Crystal record: NbMoSe4 (Pmma)

The starting structure is that of MoSe2 (P6_3/mmc), with 1/2 of the Mo replaced by Nb in one ordered arrangement.

We optimised the atoms and lattice with plane-wave PBE+D3(BJ) in VASP, keeping the symmetry.

Computing times, on virtual CPUs of a shared server
Method | k-points | One run
PBE+D3(BJ) (VASP) | 3×9×6 | not given
rSCAN (GPAW) | 3×9×6 | 12 min on 6 CPUs
One run is the wall time to compute the 12-atom cell from scratch, at fixed geometry with those k-points, plus any analysis of its bands, orbitals and charges, which differs between methods.

The density of states is a broadened average over interpolated bands, and can be 20% or more from the value at the Fermi level itself. The orbitals' densities at the program's own Fermi level add up to more than the PBE+D3(BJ) density of states. Two such values in three are over 10% too low, and some by half.

Property | PBE+D3(BJ)
Formation energy (eV/atom) | −0.756
Volume per atom (Å³) | 20.27
Density of states within 0.4 eV of E_F (states/eV per atom) | 0.49

It has no band gap in PBE+D3(BJ), and the states at the Fermi level are mainly Mo d, Nb d and Se p.

The crystal is orthorhombic (Pmma). Its primitive cell in extended XYZ format, in Å:
12
Lattice="12.501 0 0 0 3.351 0 0 0 5.807" pbc="T T T"
Se 11.068 0 1.947
Se 4.783 1.676 1.003
Se 7.684 0 1.947
Se 1.468 1.676 1.003
Se 11.033 1.676 4.804
Se 4.817 0 3.861
Se 7.718 1.676 4.804
Se 1.433 0 3.861
Nb 9.376 1.676 0.973
Nb 3.125 1.676 4.834
Mo 3.125 0 1.959
Mo 9.376 0 3.848